Monoclinic CuAgAlFeS4 from first principles

CuAgAlFeS4 was modelled from CuAlS2 (I-42d) by replacing 50% of the Al by Fe in an ordered pattern, then making a 2 + 2 superlattice of Cu and Ag (001) planes.

We optimised the atoms and lattice with plane-wave PBEsol in VASP, keeping the symmetry. We then ran r2SCAN+SOC (VASP) on the result. For comparison we relaxed it with the machine-learned potential SevenNet-l3i5.

Computing times, on virtual CPUs of a shared Intel Xeon server
Method | k-points | One run
PBEsol (VASP) | 6×6×3 | not given
r2SCAN+SOC (VASP) | 6×6×3 | not given
r2SCAN (Quantum ESPRESSO) | 6×6×3 | 2 h on 16 CPUs
MVS (VASP) | 6×6×3 | not given
N12-SX (VASP) | 3×3×2 | not given
HSE06 (VASP) | 3×3×2 | not given
SevenNet-l3i5 | n/a | under 1 s on 1 CPU
PBEsol+DMFT (w2dynamics) | 6×6×4 | not given
One run is the wall time to compute the 16-atom cell from scratch, at fixed geometry with those k-points, plus any analysis of its bands, orbitals and charges, which differs between methods. DMFT's k-points and times are for primitive cells, which can have fewer atoms, and one run covers its bands and all the iterations of its loop.

The formation energy's elemental references include the S8 molecule. Bulk CuAgAlFeS4 (2 + 2 superlattice) was computed with parallel spins. At its relaxed geometry under PBEsol, one antiparallel start ends about 70 meV per magnetic atom lower, so the moment, gap and stability given are not the ground state's.

data_CuAgAlFeS4
_symmetry_space_group_name_H-M 'P2'
_symmetry_Int_Tables_number 3
_cell_length_a 5.352
_cell_length_b 10.563
_cell_length_c 5.395
_cell_angle_alpha 90
_cell_angle_beta 90.01
_cell_angle_gamma 90
loop_
_atom_site_label
_atom_site_fract_x
_atom_site_fract_y
_atom_site_fract_z
Fe1 0.5 0.2443 0
Fe2 0 0.7541 0.5
Al1 0.5 0.9944 0.5
Al2 0 0.5063 0
S1 0.7484 0.3752 0.2168
S2 0.2489 0.8734 0.7449
S3 0.2671 0.1119 0.2343
S4 0.2327 0.6396 0.2358
Ag1 0 0.2448 0.5
Cu1 0.5 0.7564 0
Cu2 0 0.9926 0
Ag2 0.5 0.5068 0.5

Property | PBEsol | r2SCAN+SOC | SevenNet-l3i5
Formation energy (eV/atom) | −0.493 | n/a | −0.505
Spin moment per atom (μB) | 0.56 | 0.62 | n/a
Volume per atom (Å³) | 19.06 | n/a | 20.20
Bulk modulus (GPa) | n/a | n/a | 62

It has no band gap in PBEsol, and the states at the Fermi level are mainly Fe d and S p. Dynamical mean-field theory (PBEsol+DMFT in w2dynamics; U = 6.6 eV and J = 0.82 eV on Fe d; a static U of 3 eV on S p) describes the paramagnet at 600 K. Such results depend on U and J, and some true Mott insulators stay metals. The paramagnet is a bad metal, in which d electrons of Fe scatter too strongly to form quasiparticles, so it has no mass enhancement. It has unscreened d moments of up to 3.3 μB.

At 0 K, SevenNet-l3i5 finds no imaginary vibration in a supercell of 64 atoms.